Relaxed structures: Ga3AlO6

In Ga3AlO6, a fraction x of the Ga atoms was replaced by In. Every composition used one cell of 10 atoms with 3 of these sites, and the atoms and the lattice relaxed.

InGa2AlO6 (Cm), relaxed in PBE (VASP):
{"group": "Cm", "cell": {"a": 12.593, "b": 3.13, "c": 5.985, "beta": 103.27}, "sites": [["Al", "2a", 0.3458, 0, 0.6911], ["Ga", "2a", 0.0855, 0, 0.7925], ["Ga", "2a", 0.3992, 0.5, 0.1964], ["In", "2a", 0.1557, 0.5, 0.3217], ["O", "2a", 0.0013, 0.5, 0.7386], ["O", "2a", 0.1692, 0, 0.0894], ["O", "2a", 0.1822, 0, 0.5907], ["O", "2a", 0.3344, 0.5, 0.4549], ["O", "2a", 0.3445, 0.5, 0.8785], ["O", "2a", 0.4822, 0, 0.2462]]}

In2GaAlO6 (Cm), unstable to distortion according to a learned potential, relaxed in PBE (VASP):
{"group": "Cm", "cell": {"a": 11.35, "b": 3.145, "c": 6.761, "beta": 104.72}, "sites": [["Al", "2a", 0.1597, 0.5, 0.3465], ["Ga", "2a", 0.3417, 0, 0.6482], ["In", "2a", 0.1289, 0, 0.8315], ["In", "2a", 0.3765, 0.5, 0.1694], ["O", "2a", 0.0046, 0.5, 0.7879], ["O", "2a", 0.1599, 0, 0.5194], ["O", "2a", 0.2064, 0, 0.1604], ["O", "2a", 0.2884, 0.5, 0.8474], ["O", "2a", 0.3342, 0.5, 0.4669], ["O", "2a", 0.4998, 0, 0.2225]]}

In3AlO6 (Cm), relaxed in PBE (VASP):
{"group": "Cm", "cell": {"a": 12.236, "b": 3.253, "c": 6.629, "beta": 105.04}, "sites": [["Al", "2a", 0.1574, 0.5, 0.3232], ["In", "2a", 0.127, 0, 0.8271], ["In", "2a", 0.3439, 0, 0.6615], ["In", "2a", 0.3954, 0.5, 0.1824], ["O", "2a", 0.0014, 0.5, 0.2409], ["O", "2a", 0.0161, 0.5, 0.7805], ["O", "2a", 0.1609, 0, 0.524], ["O", "2a", 0.1783, 0, 0.1555], ["O", "2a", 0.2982, 0.5, 0.8702], ["O", "2a", 0.3213, 0.5, 0.4347]]}
